Relaxed structures: GdSi

Films of GdSi with (010) faces were cut to different thicknesses. Each has the bulk's composition, and bare surfaces. The in-plane lattice was held at the bulk's, and all atoms relaxed.

GdSi (Pnma), spin-polarized, relaxed in PBEsol:
{"group": "Pnma", "cell": {"a": 7.891, "b": 3.834, "c": 5.692}, "sites": [["Gd", "4c", 0.1793, 0.25, 0.1149], ["Si", "4c", 0.0362, 0.25, 0.6262]]}

GdSi (Pnma), spin-polarized, relaxed in r2SCAN:
{"group": "Pnma", "cell": {"a": 7.957, "b": 3.885, "c": 5.761}, "sites": [["Gd", "4c", 0.179, 0.25, 0.1152], ["Si", "4c", 0.0343, 0.25, 0.6212]]}

The (010) surface of GdSi (Pnma), 3.8 Å film, spin-polarized, relaxed in PBEsol:
8
Lattice="5.6921 0 0 0 7.8905 0 0 0 14.9169" pbc="T T F"
Gd 0.611 1.462 6.495
Gd 2.236 5.407 6.495
Si 3.599 0.286 6.582
Si 4.939 4.231 6.582
Si 0.753 3.659 8.335
Si 2.093 7.604 8.335
Gd 3.457 2.484 8.422
Gd 5.082 6.429 8.422

The (010) surface of GdSi (Pnma), 3.8 Å film, spin-polarized, relaxed in r2SCAN:
8
Lattice="5.7623 0 0 0 7.9557 0 0 0 14.9169" pbc="T T F"
Gd 0.592 1.474 6.5
Gd 2.29 5.451 6.5
Si 3.617 0.296 6.566
Si 5.027 4.274 6.566
Gd 3.473 2.504 8.417
Si 0.735 3.682 8.351
Gd 5.171 6.482 8.417
Si 2.146 7.66 8.351

The (010) surface of GdSi (Pnma), 5.8 Å film, spin-polarized, relaxed in PBEsol:
12
Lattice="5.6921 0 0 0 7.8905 0 0 0 16.8338" pbc="T T F"
Gd 0.554 1.422 6.448
Gd 2.292 5.367 6.448
Si 3.355 0.264 6.456
Si 5.183 4.209 6.456
Gd 3.555 2.533 8.417
Si 0.757 3.688 8.417
Gd 4.983 6.478 8.417
Si 2.089 7.633 8.417
Si 3.355 0.264 10.377
Gd 0.554 1.422 10.386
Si 5.183 4.209 10.377
Gd 2.292 5.367 10.386

The (010) surface of GdSi (Pnma), 5.8 Å film, spin-polarized, relaxed in r2SCAN:
12
Lattice="5.7623 0 0 0 7.9557 0 0 0 16.8338" pbc="T T F"
Si 3.385 0.26 6.43
Gd 0.56 1.432 6.438
Si 5.259 4.238 6.43
Gd 2.321 5.41 6.438
Gd 3.589 2.556 8.417
Si 0.739 3.73 8.417
Gd 5.054 6.534 8.417
Si 2.142 7.708 8.417
Si 3.385 0.26 10.404
Gd 0.56 1.432 10.395
Si 5.259 4.238 10.404
Gd 2.321 5.41 10.395

The (010) surface of GdSi (Pnma), 7.7 Å film, spin-polarized, relaxed in PBEsol:
16
Lattice="5.6921 0 0 0 7.8905 0 0 0 18.7506" pbc="T T F"
Si 3.385 0.249 6.441
Si 5.153 4.194 6.441
Gd 0.584 1.42 6.458
Gd 2.262 5.365 6.458
Gd 3.523 2.524 8.36
Si 0.722 3.672 8.395
Gd 5.015 6.47 8.36
Si 2.124 7.617 8.395
Si 3.568 0.274 10.355
Gd 0.677 1.421 10.391
Si 4.97 4.219 10.355
Gd 2.169 5.366 10.391
Gd 3.43 2.526 12.293
Si 0.539 3.696 12.309
Gd 5.108 6.471 12.293
Si 2.307 7.641 12.309

The (010) surface of GdSi (Pnma), 7.7 Å film, spin-polarized, relaxed in r2SCAN:
16
Lattice="5.7623 0 0 0 7.9557 0 0 0 18.7506" pbc="T T F"
Si 3.396 0.258 6.398
Gd 0.574 1.421 6.443
Si 5.247 4.236 6.398
Gd 2.307 5.399 6.443
Gd 3.56 2.548 8.341
Gd 5.083 6.526 8.341
Si 0.696 3.708 8.385
Si 2.185 7.685 8.385
Si 3.578 0.27 10.366
Gd 0.679 1.43 10.41
Si 5.066 4.248 10.366
Gd 2.202 5.408 10.41
Gd 3.455 2.557 12.307
Gd 5.188 6.535 12.307
Si 0.515 3.72 12.353
Si 2.366 7.698 12.353
